Crystal record: Hf3TiSe8 (Pmm2)

This crystal was modelled from Hf3TiO8 (Pmm2; itself made from HfO2 by substitution) by replacing O by Se.

How was it computed?
PBE: plane-wave DFT, gave the structure
HSE06+D3(BJ): hybrid DFT, at the PBE geometry
MACE-MPA-0: machine-learned potential, relaxed for itself

Computing times, on virtual CPUs of a shared Intel Xeon (Granite Rapids) server
Method | k-points | One run
PBE | 6×3×4 | 2.8 min on 2 CPUs
r2SCAN+D3(BJ) | 6×3×4 | 1.7 min on 2 CPUs
HSE06+D3(BJ) | 4×2×3 | 3.4 min on 6 CPUs
MACE-MPA-0 | n/a | under 1 s on 1 CPU
One run is the wall time to compute the 12-atom cell from scratch, at fixed geometry with those k-points, plus any analysis of its bands, orbitals and charges, which differs between methods.

An atom moved by 1.1 Å as the cell relaxed, so its bonds may not be those that it was built with. The cell's proportions changed by 64% as it relaxed.

Where are the atoms?
data_Hf3TiSe8
_symmetry_space_group_name_H-M 'Pmm2'
_symmetry_Int_Tables_number 25
_cell_length_a 3.727
_cell_length_b 10.528
_cell_length_c 9.137
_cell_angle_alpha 90
_cell_angle_beta 90
_cell_angle_gamma 90
loop_
_atom_site_label
_atom_site_fract_x
_atom_site_fract_y
_atom_site_fract_z
Se1 0 0.2506 0.5831
Se2 0.5 0 0.9112
Se3 0.5 0 0.3297
Se4 0 0.2539 0.1634
Se5 0.5 0.5 0.9389
Se6 0.5 0.5 0.3289
Ti1 0 0.5 0.1111
Hf1 0.5 0.251 0.3934
Hf2 0 0 0.1004

What is known of its stability?
At 0 K, PBE finds no imaginary vibration at the zone centre, though MACE-MPA-0 finds a vibration that is very soft or unstable.

What does the calculation predict?
Method | Band gap (eV) | Formation energy (eV/atom) | Volume per atom (Å³) | Bulk modulus (GPa)
PBE | 0.29 | −1.152 | 29.88 | 13
HSE06+D3(BJ) | 1.07 | n/a | n/a | n/a
MACE-MPA-0 | n/a | −1.178 | 30.41 | n/a

r2SCAN+D3(BJ) in a DFT program disagrees on the volume per atom, giving 25.81 Å³.